Relaxed structures: SrAl2HfO6

In SrAl2HfO6, every Al atom was replaced by Sc, Ti or Fe. Each began in the structure of SrAl2HfO6, and the atoms and the lattice relaxed within its symmetry.

SrAl2HfO6 (P-6m2), unstable to distortion according to a learned potential, relaxed in r2SCAN (VASP):
{"group": "P-6m2", "cell": {"a": 3.455, "c": 12.696}, "sites": [["Al", "2g", 0, 0, 0.2454], ["Hf", "1c", "1/3", "2/3", 0], ["O", "1a", 0, 0, 0], ["O", "1b", 0, 0, 0.5], ["O", "2h", "1/3", "2/3", 0.16], ["O", "2i", "2/3", "1/3", 0.2909], ["Sr", "1f", "2/3", "1/3", 0.5]]}

SrSc2HfO6 (P-6m2), unstable to distortion according to a learned potential, relaxed in r2SCAN (VASP):
{"group": "P-6m2", "cell": {"a": 3.598, "c": 12.657}, "sites": [["Hf", "1c", "1/3", "2/3", 0], ["O", "1a", 0, 0, 0], ["O", "1b", 0, 0, 0.5], ["O", "2h", "1/3", "2/3", 0.1575], ["O", "2i", "2/3", "1/3", 0.2977], ["Sc", "2g", 0, 0, 0.2504], ["Sr", "1f", "2/3", "1/3", 0.5]]}

SrTi2HfO6 (P-6m2), spin-polarized, unstable to distortion according to a learned potential, relaxed in r2SCAN (VASP) (doubtful: the run may have ended in a false, metastable or unconverged electronic or spin state):
{"group": "P-6m2", "cell": {"a": 3.571, "c": 12.223}, "sites": [["Hf", "1c", "1/3", "2/3", 0], ["O", "1a", 0, 0, 0], ["O", "1b", 0, 0, 0.5], ["O", "2h", "1/3", "2/3", 0.1643], ["O", "2i", "2/3", "1/3", 0.2932], ["Sr", "1f", "2/3", "1/3", 0.5], ["Ti", "2g", 0, 0, 0.2538]]}

SrTi2HfO6 (P-6m2), held on the lattice of SrAl2HfO6, spin-polarized, relaxed in PBEsol (VASP):
{"group": "P-6m2", "cell": {"a": 3.456, "c": 12.604}, "sites": [["Hf", "1c", "1/3", "2/3", 0], ["O", "1a", 0, 0, 0], ["O", "1b", 0, 0, 0.5], ["O", "2h", "1/3", "2/3", 0.1621], ["O", "2i", "2/3", "1/3", 0.2933], ["Sr", "1f", "2/3", "1/3", 0.5], ["Ti", "2g", 0, 0, 0.246]]}

SrTi2HfO6 (P-6m2), held on the lattice of SrAl2HfO6, spin-polarized, relaxed in r2SCAN (VASP):
{"group": "P-6m2", "cell": {"a": 3.455, "c": 12.697}, "sites": [["Hf", "1c", "1/3", "2/3", 0], ["O", "1a", 0, 0, 0], ["O", "1b", 0, 0, 0.5], ["O", "2h", "1/3", "2/3", 0.1601], ["O", "2i", "2/3", "1/3", 0.2927], ["Sr", "1f", "2/3", "1/3", 0.5], ["Ti", "2g", 0, 0, 0.2426]]}
